Computed properties of Y4Co3Pt (P4/mmm)

Y4Co3Pt was modelled from Y4Rh3Pt (P4/mmm) by replacing Rh by Co.

Structure relaxed by PBEsol in the program Quantum ESPRESSO. Also run on that structure: the hybrid HSE06 (VASP). Relaxed separately: the machine-learned potential MACE-MPA-0 and r2SCAN (VASP).

Computing times, on virtual CPUs of a shared Intel Xeon server
Method | k-points | One run
PBEsol (Quantum ESPRESSO) | 8×8×6 | 4.2 min on 16 CPUs
r2SCAN (VASP) | 8×8×6 | not given
OFR2 (VASP) | 8×8×6 | not given
HSE06 (VASP) | 6×6×6 | not given
MACE-MPA-0 | n/a | under 1 s on 1 CPU
PBEsol+DMFT (w2dynamics) | 8×8×6 | not given
One run is the wall time to compute the 8-atom cell from scratch, at fixed geometry with those k-points, plus any analysis of its bands, orbitals and charges, which differs between methods. HSE06 (VASP) takes its exact exchange from every second k-point along each axis. DMFT's k-points and times are for primitive cells, which can have fewer atoms, and one run covers its bands and all the iterations of its loop.

HSE06 tends to make a metal's bands too wide and its moments too large, so a GGA is often nearer to measurement. The density of states is a broadened average over interpolated bands, and can be 20% or more from the value at the Fermi level itself. Bulk Y4Co3Pt was computed with parallel spins. At its relaxed geometry under PBEsol, one antiparallel start ends about 20 meV per magnetic atom higher, and no other order was tried.

{"space_group": "P4/mmm (No. 123)", "abc_angstrom": [4.716, 4.716, 6.686], "angles": [90, 90, 90], "sites": [["Y", "4i", 0, 0.5, 0.2445], ["Co", "1a", 0, 0, 0], ["Co", "1b", 0, 0, 0.5], ["Co", "1c", 0.5, 0.5, 0], ["Pt", "1d", 0.5, 0.5, 0.5]]}

Property | Method and value
Formation energy (eV/atom) | PBEsol gives −0.340, MACE-MPA-0 gives −0.381
Spin moment per atom (μB) | PBEsol gives 0.15, HSE06 gives 0.25, r2SCAN gives 0.23
Volume per atom (Å³) | PBEsol gives 18.59, MACE-MPA-0 gives 19.63
Bulk modulus (GPa) | MACE-MPA-0 gives 94
Density of states at E_F (states/eV per atom) | PBEsol gives 0.49, HSE06 gives 0.35, r2SCAN gives 0.45

It has no band gap in PBEsol. It has none in HSE06 either. Dynamical mean-field theory (PBEsol+DMFT in w2dynamics; U = 7.3 eV and J = 0.88 eV on Co d) describes the paramagnet at 600 K. Such results depend on U and J. The paramagnet is a Fermi liquid. It has a mass enhancement of 1.9 and no large unscreened d moment.

At 0 K, MACE-MPA-0 finds no imaginary vibration in a supercell of 64 atoms.